FeMn3PtNi4 (Imm2)

This crystal was modelled from FePt4Ni4 (I4/mmm) by replacing 75% of the Pt by Mn in an ordered pattern.

PBEsol: plane-wave DFT (our DFT code), gave the structure
MACE-MPA-0: machine-learned potential, relaxed for itself
BEEF-vdW: plane-wave DFT (VASP), at the PBEsol geometry

Computing times, on virtual CPUs of a shared AMD EPYC server
Method | k-points | One run
PBEsol (our DFT code) | 9×9×9 | 3.9 min on 1 CPU
BEEF-vdW (VASP) | 9×9×9 | not given
MACE-MPA-0 | n/a | under 1 s on 1 CPU
PBEsol+DMFT (w2dynamics) | 10×10×10 | not given
One run is the wall time to compute the 9-atom cell from scratch, at fixed geometry with those k-points, plus any analysis of its bands, orbitals and charges, which differs between methods. DMFT's k-points and times are for primitive cells, which can have fewer atoms, and one run covers its bands and all the iterations of its loop.

The formation energy's elemental references include antiferromagnetic fcc Mn. BEEF-vdW is a GGA with nonlocal correlation for dispersion forces, fitted with surface chemistry in mind. Bulk FeMn3PtNi4 was computed with parallel spins. At its relaxed geometry under PBEsol, the lower of two antiparallel starts ends about 65 meV per magnetic atom lower, so the moment, gap and stability given are not the ground state's.

Property | PBEsol | MACE-MPA-0 | BEEF-vdW
Formation energy (eV/atom) | −0.003 | −0.091 | n/a
Spin moment per atom (μB) | 1.48 | n/a | 1.60
Volume per atom (Å³) | 11.64 | 12.37 | n/a
Bulk modulus (GPa) | 158 | 136 | n/a

It has no band gap in PBEsol, and the states at the Fermi level are mainly Mn d and Ni d. The hybrid HSE06 in our DFT code has no result, as it relaxes the crystal to another structure. Dynamical mean-field theory (PBEsol+DMFT in w2dynamics; U = 6.6 eV and J = 0.82 eV on Fe d; U = 6 eV and J = 0.76 eV on Mn d; U = 8.5 eV and J = 0.93 eV on Ni d) describes the paramagnet at 600 K. Such results depend on U and J. The paramagnet is a bad metal, in which d electrons of Fe and Mn scatter too strongly to form quasiparticles, so it has no mass enhancement. It has unscreened d moments of up to 3.4 μB.

At 0 K, PBEsol finds no imaginary vibration at the zone centre. Its PBEsol energy of mixing from FePt4Ni4 and FeMn4Ni4 in the I4/mmm structure is +31 meV/atom.

data_FeMn3PtNi4
_symmetry_space_group_name_H-M 'Imm2'
_symmetry_Int_Tables_number 44
_cell_length_a 3.597
_cell_length_b 7.624
_cell_length_c 7.64
_cell_angle_alpha 90
_cell_angle_beta 90
_cell_angle_gamma 90
loop_
_atom_site_label
_atom_site_fract_x
_atom_site_fract_y
_atom_site_fract_z
Fe1 0 0 0.0052
Ni1 0 0.3302 0.6624
Ni2 0 0.3386 0.3303
Mn1 0 0 0.6802
Pt1 0 0 0.338
Mn2 0 0.3155 0.9956